Relaxed structures: PtCu

Films of PtCu with (11-20) faces were cut to different thicknesses. Each has the bulk's composition, and bare surfaces. The in-plane lattice was held at the bulk's, and all atoms relaxed.

PtCu (P-6m2), relaxed in PBE (Quantum ESPRESSO):
{"group": "P-6m2", "cell": {"a": 2.731, "c": 4.336}, "sites": [["Cu", "1b", 0, 0, 0.5], ["Pt", "1e", "2/3", "1/3", 0]]}

The (11-20) surface of PtCu (P-6m2), 4.1 Å film, relaxed in PBE (Quantum ESPRESSO):
6
Lattice="4.3362 0 0 0 4.7307 0 0 0 15.7331" pbc="T T F"
Cu 2.168 2.452 6.639
Pt 0 3.861 6.558
Cu 2.168 0.073 7.867
Pt 0 1.493 7.867
Cu 2.168 2.452 9.094
Pt 0 3.861 9.175

The (11-20) surface of PtCu (P-6m2), 5.5 Å film, relaxed in PBE (Quantum ESPRESSO):
8
Lattice="4.3362 0 0 0 4.7307 0 0 0 17.0996" pbc="T T F"
Pt 0 3.862 6.538
Cu 2.168 2.459 6.737
Cu 2.168 0.047 7.745
Pt 0 1.517 7.836
Pt 0 3.882 9.264
Cu 2.168 2.412 9.355
Cu 2.168 0.093 10.362
Pt 0 1.497 10.561

The (11-20) surface of PtCu (P-6m2), 6.8 Å film, relaxed in PBE (Quantum ESPRESSO):
10
Lattice="4.3362 0 0 0 4.7307 0 0 0 18.4662" pbc="T T F"
Pt 0 3.883 6.613
Cu 2.168 2.483 6.72
Cu 2.168 0.062 7.841
Pt 0 1.518 7.796
Cu 2.168 2.284 9.233
Pt 0 3.899 9.233
Cu 2.168 0.062 10.625
Pt 0 1.518 10.67
Cu 2.168 2.483 11.746
Pt 0 3.883 11.853

The (11-20) surface of PtCu (P-6m2), 8.2 Å film, relaxed in PBE (Quantum ESPRESSO):
12
Lattice="4.3362 0 0 0 4.7307 0 0 0 19.8327" pbc="T T F"
Pt 0 3.883 6.561
Cu 2.168 2.477 6.739
Cu 2.168 0.074 7.802
Pt 0 1.529 7.853
Pt 0 3.911 9.194
Cu 2.168 2.319 9.309
Cu 2.168 4.684 10.524
Pt 0 1.545 10.639
Cu 2.168 2.439 12.031
Pt 0 3.895 11.98
Cu 2.168 0.111 13.094
Pt 0 1.518 13.272
